Relaxed structures: MgTe

In MgTe, one Mg atom in 18 was replaced by Na or Ca. All runs used one cell of 36 atoms, in which the atoms and the lattice relaxed.

Na substituting for Mg in MgTe (P63mc), 1 in 18, spin-polarized, relaxed in r2SCAN (VASP):
{"group": "R3m", "cell": {"a": 13.731, "c": 22.575}, "sites": [["Mg", "3a", 0, 0, 0.4445], ["Mg", "3a", 0, 0, 0.7788], ["Mg", "9b", 0.1082, 0.5541, 0.9477], ["Mg", "9b", 0.1101, 0.2203, 0.9431], ["Mg", "9b", 0.1111, 0.2221, 0.6123], ["Mg", "18c", 0.0009, 0.3339, 0.4444], ["Na", "3a", 0, 0, 0.1114], ["Te", "3a", 0, 0, 0.3199], ["Te", "3a", 0, 0, 0.6538], ["Te", "3a", 0, 0, 0.9803], ["Te", "9b", 0.0943, 0.5472, 0.8249], ["Te", "9b", 0.1103, 0.5552, 0.4854], ["Te", "9b", 0.1108, 0.2217, 0.4872], ["Te", "18c", 0.0019, 0.3352, 0.6538]]}

Na substituting for Mg in MgTe (P63mc), 1 in 18, spin-polarized, relaxed in PBEsol (VASP) (doubtful):
{"group": "R3m", "cell": {"a": 13.73, "c": 22.348}, "sites": [["Mg", "3a", 0, 0, 0.1118], ["Mg", "3a", 0, 0, 0.4467], ["Mg", "9b", 0.1087, 0.5543, 0.6141], ["Mg", "9b", 0.1109, 0.2219, 0.61], ["Mg", "9b", 0.111, 0.2219, 0.2794], ["Mg", "18c", 0.0013, 0.3343, 0.7787], ["Na", "3a", 0, 0, 0.7781], ["Te", "3a", 0, 0, 0.3207], ["Te", "3a", 0, 0, 0.6449], ["Te", "3a", 0, 0, 0.9864], ["Te", "9b", 0.0972, 0.5486, 0.4907], ["Te", "9b", 0.1096, 0.5548, 0.1513], ["Te", "9b", 0.1108, 0.2217, 0.1538], ["Te", "18c", 0.0016, 0.3348, 0.3203]]}

Ca substituting for Mg in MgTe (P63mc), 1 in 18, relaxed in r2SCAN (VASP):
{"group": "R3m", "cell": {"a": 13.802, "c": 22.434}, "sites": [["Ca", "3a", 0, 0, 0.7807], ["Mg", "3a", 0, 0, 0.1113], ["Mg", "3a", 0, 0, 0.4457], ["Mg", "9b", 0.108, 0.554, 0.6147], ["Mg", "9b", 0.1094, 0.5547, 0.2766], ["Mg", "9b", 0.111, 0.2219, 0.2787], ["Mg", "18c", 0.0006, 0.3361, 0.7787], ["Te", "3a", 0, 0, 0.32], ["Te", "3a", 0, 0, 0.6452], ["Te", "3a", 0, 0, 0.9854], ["Te", "9b", 0.0943, 0.5471, 0.4906], ["Te", "9b", 0.1101, 0.5551, 0.1517], ["Te", "9b", 0.1107, 0.2213, 0.1533], ["Te", "18c", 0.0018, 0.3346, 0.3204]]}

Ca substituting for Mg in MgTe (P63mc), 1 in 18, relaxed in PBEsol (VASP):
{"group": "R3m", "cell": {"a": 13.77, "c": 22.297}, "sites": [["Ca", "3a", 0, 0, 0.7813], ["Mg", "3a", 0, 0, 0.1111], ["Mg", "3a", 0, 0, 0.446], ["Mg", "9b", 0.1079, 0.5539, 0.6149], ["Mg", "9b", 0.1097, 0.5548, 0.2768], ["Mg", "9b", 0.1109, 0.2217, 0.2788], ["Mg", "18c", 0.0005, 0.336, 0.7788], ["Te", "3a", 0, 0, 0.32], ["Te", "3a", 0, 0, 0.6459], ["Te", "3a", 0, 0, 0.985], ["Te", "9b", 0.0949, 0.5474, 0.4904], ["Te", "9b", 0.1102, 0.5551, 0.1516], ["Te", "9b", 0.1106, 0.2211, 0.1531], ["Te", "18c", 0.002, 0.3346, 0.3202]]}
